Relaxed structures: AuBiOTe

Hydrostatic pressure was applied to AuBiOTe. The atoms and the lattice relaxed at each pressure.

AuBiOTe (Cmme), relaxed in HSE06 (our DFT code):
{"group": "Cmme", "cell": {"a": 5.742, "b": 5.799, "c": 10.413}, "sites": [["Au", "4e", 0.25, 0.25, 0], ["Bi", "4g", 0, 0.25, 0.3851], ["O", "4b", 0.25, 0, 0.5], ["Te", "4g", 0, 0.25, 0.7839]]}

AuBiOTe (Cmme), relaxed in PBEsol+D3(BJ) (VASP):
{"group": "Cmme", "cell": {"a": 5.644, "b": 5.674, "c": 10.191}, "sites": [["Au", "4e", 0.25, 0.25, 0], ["Bi", "4g", 0, 0.25, 0.3799], ["O", "4b", 0.25, 0, 0.5], ["Te", "4g", 0, 0.25, 0.781]]}

AuBiOTe (Cmme), relaxed in vdW-DF3-opt1 (Quantum ESPRESSO):
{"group": "Cmme", "cell": {"a": 5.743, "b": 5.774, "c": 10.405}, "sites": [["Au", "4e", 0.25, 0.25, 0], ["Bi", "4g", 0, 0.25, 0.3823], ["O", "4b", 0.25, 0, 0.5], ["Te", "4g", 0, 0.25, 0.7826]]}

AuBiOTe (Cmme), at 1.5 GPa, relaxed in HSE06 (our DFT code):
{"group": "Cmme", "cell": {"a": 5.711, "b": 5.764, "c": 10.337}, "sites": [["Au", "4e", 0.25, 0.25, 0], ["Bi", "4g", 0, 0.25, 0.384], ["O", "4b", 0.25, 0, 0.5], ["Te", "4g", 0, 0.25, 0.7829]]}

AuBiOTe (Cmme), at 1.5 GPa, relaxed in PBEsol (our DFT code):
{"group": "Cmme", "cell": {"a": 5.676, "b": 5.71, "c": 10.283}, "sites": [["Au", "4e", 0.25, 0.25, 0], ["Bi", "4g", 0, 0.25, 0.3813], ["O", "4b", 0.25, 0, 0.5], ["Te", "4g", 0, 0.25, 0.7822]]}

AuBiOTe (Cmme), at 1.5 GPa, relaxed in PBEsol+D3(BJ) (VASP):
{"group": "Cmme", "cell": {"a": 5.62, "b": 5.647, "c": 10.119}, "sites": [["Au", "4e", 0.25, 0.25, 0], ["Bi", "4g", 0, 0.25, 0.379], ["O", "4b", 0.25, 0, 0.5], ["Te", "4g", 0, 0.25, 0.78]]}

AuBiOTe (Cmme), at 1.5 GPa, relaxed in vdW-DF3-opt1 (Quantum ESPRESSO):
{"group": "Cmme", "cell": {"a": 5.714, "b": 5.743, "c": 10.322}, "sites": [["Au", "4e", 0.25, 0.25, 0], ["Bi", "4g", 0, 0.25, 0.3812], ["O", "4b", 0.25, 0, 0.5], ["Te", "4g", 0, 0.25, 0.7815]]}

AuBiOTe (Cmme), at 3 GPa, relaxed in HSE06 (our DFT code):
{"group": "Cmme", "cell": {"a": 5.683, "b": 5.734, "c": 10.267}, "sites": [["Au", "4e", 0.25, 0.25, 0], ["Bi", "4g", 0, 0.25, 0.383], ["O", "4b", 0.25, 0, 0.5], ["Te", "4g", 0, 0.25, 0.782]]}

AuBiOTe (Cmme), at 3 GPa, relaxed in PBEsol (our DFT code):
{"group": "Cmme", "cell": {"a": 5.65, "b": 5.682, "c": 10.211}, "sites": [["Au", "4e", 0.25, 0.25, 0], ["Bi", "4g", 0, 0.25, 0.3803], ["O", "4b", 0.25, 0, 0.5], ["Te", "4g", 0, 0.25, 0.7812]]}

AuBiOTe (Cmme), at 3 GPa, relaxed in r2SCAN (our DFT code):
{"group": "Cmme", "cell": {"a": 5.687, "b": 5.74, "c": 10.323}, "sites": [["Au", "4e", 0.25, 0.25, 0], ["Bi", "4g", 0, 0.25, 0.3826], ["O", "4b", 0.25, 0, 0.5], ["Te", "4g", 0, 0.25, 0.7824]]}

AuBiOTe (Cmme), at 3 GPa, relaxed in PBEsol+D3(BJ) (VASP):
{"group": "Cmme", "cell": {"a": 5.599, "b": 5.623, "c": 10.052}, "sites": [["Au", "4e", 0.25, 0.25, 0], ["Bi", "4g", 0, 0.25, 0.3781], ["O", "4b", 0.25, 0, 0.5], ["Te", "4g", 0, 0.25, 0.7792]]}

AuBiOTe (Cmme), at 3 GPa, relaxed in vdW-DF3-opt1 (Quantum ESPRESSO):
{"group": "Cmme", "cell": {"a": 5.688, "b": 5.714, "c": 10.248}, "sites": [["Au", "4e", 0.25, 0.25, 0], ["Bi", "4g", 0, 0.25, 0.3802], ["O", "4b", 0.25, 0, 0.5], ["Te", "4g", 0, 0.25, 0.7805]]}

AuBiOTe (Cmme), at 4.5 GPa, relaxed in HSE06 (our DFT code):
{"group": "Cmme", "cell": {"a": 5.658, "b": 5.706, "c": 10.201}, "sites": [["Au", "4e", 0.25, 0.25, 0], ["Bi", "4g", 0, 0.25, 0.3821], ["O", "4b", 0.25, 0, 0.5], ["Te", "4g", 0, 0.25, 0.7811]]}

AuBiOTe (Cmme), at 4.5 GPa, relaxed in PBEsol (our DFT code):
{"group": "Cmme", "cell": {"a": 5.628, "b": 5.655, "c": 10.143}, "sites": [["Au", "4e", 0.25, 0.25, 0], ["Bi", "4g", 0, 0.25, 0.3794], ["O", "4b", 0.25, 0, 0.5], ["Te", "4g", 0, 0.25, 0.7803]]}

AuBiOTe (Cmme), at 4.5 GPa, relaxed in r2SCAN (our DFT code):
{"group": "Cmme", "cell": {"a": 5.662, "b": 5.713, "c": 10.256}, "sites": [["Au", "4e", 0.25, 0.25, 0], ["Bi", "4g", 0, 0.25, 0.3817], ["O", "4b", 0.25, 0, 0.5], ["Te", "4g", 0, 0.25, 0.7815]]}

AuBiOTe (Cmme), at 4.5 GPa, relaxed in PBEsol+D3(BJ) (VASP):
{"group": "Cmme", "cell": {"a": 5.581, "b": 5.6, "c": 9.988}, "sites": [["Au", "4e", 0.25, 0.25, 0], ["Bi", "4g", 0, 0.25, 0.3773], ["O", "4b", 0.25, 0, 0.5], ["Te", "4g", 0, 0.25, 0.7784]]}

AuBiOTe (Cmme), at 4.5 GPa, relaxed in vdW-DF3-opt1 (Quantum ESPRESSO):
{"group": "Cmme", "cell": {"a": 5.664, "b": 5.688, "c": 10.178}, "sites": [["Au", "4e", 0.25, 0.25, 0], ["Bi", "4g", 0, 0.25, 0.3793], ["O", "4b", 0.25, 0, 0.5], ["Te", "4g", 0, 0.25, 0.7796]]}
